Relaxed structures: CdGa2As2

Hydrostatic pressure was applied to CdGa2As2. The atoms and the lattice relaxed at each pressure.

CdGa2As2 (Cmmm), unstable to distortion according to a learned potential, relaxed in r2SCAN+D3(BJ):
{"group": "Cmmm", "cell": {"a": 3.786, "b": 19.501, "c": 2.731}, "sites": [["As", "4i", 0, 0.1993, 0], ["Cd", "2a", 0, 0, 0], ["Ga", "4i", 0, 0.3914, 0]]}

CdGa2As2 (Cmmm), unstable to distortion according to a learned potential, relaxed in PBE+D3(BJ):
{"group": "Cmmm", "cell": {"a": 3.781, "b": 19.655, "c": 2.743}, "sites": [["As", "4i", 0, 0.2014, 0], ["Cd", "2a", 0, 0, 0], ["Ga", "4i", 0, 0.3918, 0]]}

CdGa2As2 (Cmmm), at 2 GPa, relaxed in r2SCAN+D3(BJ):
{"group": "Cmmm", "cell": {"a": 3.747, "b": 19.305, "c": 2.708}, "sites": [["As", "4i", 0, 0.1992, 0], ["Cd", "2a", 0, 0, 0], ["Ga", "4i", 0, 0.3921, 0]]}

CdGa2As2 (Cmmm), at 2 GPa, relaxed in PBE+D3(BJ):
{"group": "Cmmm", "cell": {"a": 3.738, "b": 19.456, "c": 2.718}, "sites": [["As", "4i", 0, 0.201, 0], ["Cd", "2a", 0, 0, 0], ["Ga", "4i", 0, 0.3924, 0]]}

CdGa2As2 (Cmmm), at 4 GPa, relaxed in r2SCAN+D3(BJ):
{"group": "Cmmm", "cell": {"a": 3.716, "b": 19.133, "c": 2.688}, "sites": [["As", "4i", 0, 0.1992, 0], ["Cd", "2a", 0, 0, 0], ["Ga", "4i", 0, 0.3926, 0]]}

CdGa2As2 (Cmmm), at 4 GPa, relaxed in PBE+D3(BJ):
{"group": "Cmmm", "cell": {"a": 3.701, "b": 19.284, "c": 2.697}, "sites": [["As", "4i", 0, 0.2008, 0], ["Cd", "2a", 0, 0, 0], ["Ga", "4i", 0, 0.3929, 0]]}

CdGa2As2 (Cmmm), at 6 GPa, relaxed in r2SCAN+D3(BJ):
{"group": "Cmmm", "cell": {"a": 3.689, "b": 18.983, "c": 2.669}, "sites": [["As", "4i", 0, 0.1992, 0], ["Cd", "2a", 0, 0, 0], ["Ga", "4i", 0, 0.393, 0]]}

CdGa2As2 (Cmmm), at 6 GPa, relaxed in PBE+D3(BJ):
{"group": "Cmmm", "cell": {"a": 3.668, "b": 19.141, "c": 2.677}, "sites": [["As", "4i", 0, 0.2006, 0], ["Cd", "2a", 0, 0, 0], ["Ga", "4i", 0, 0.3933, 0]]}
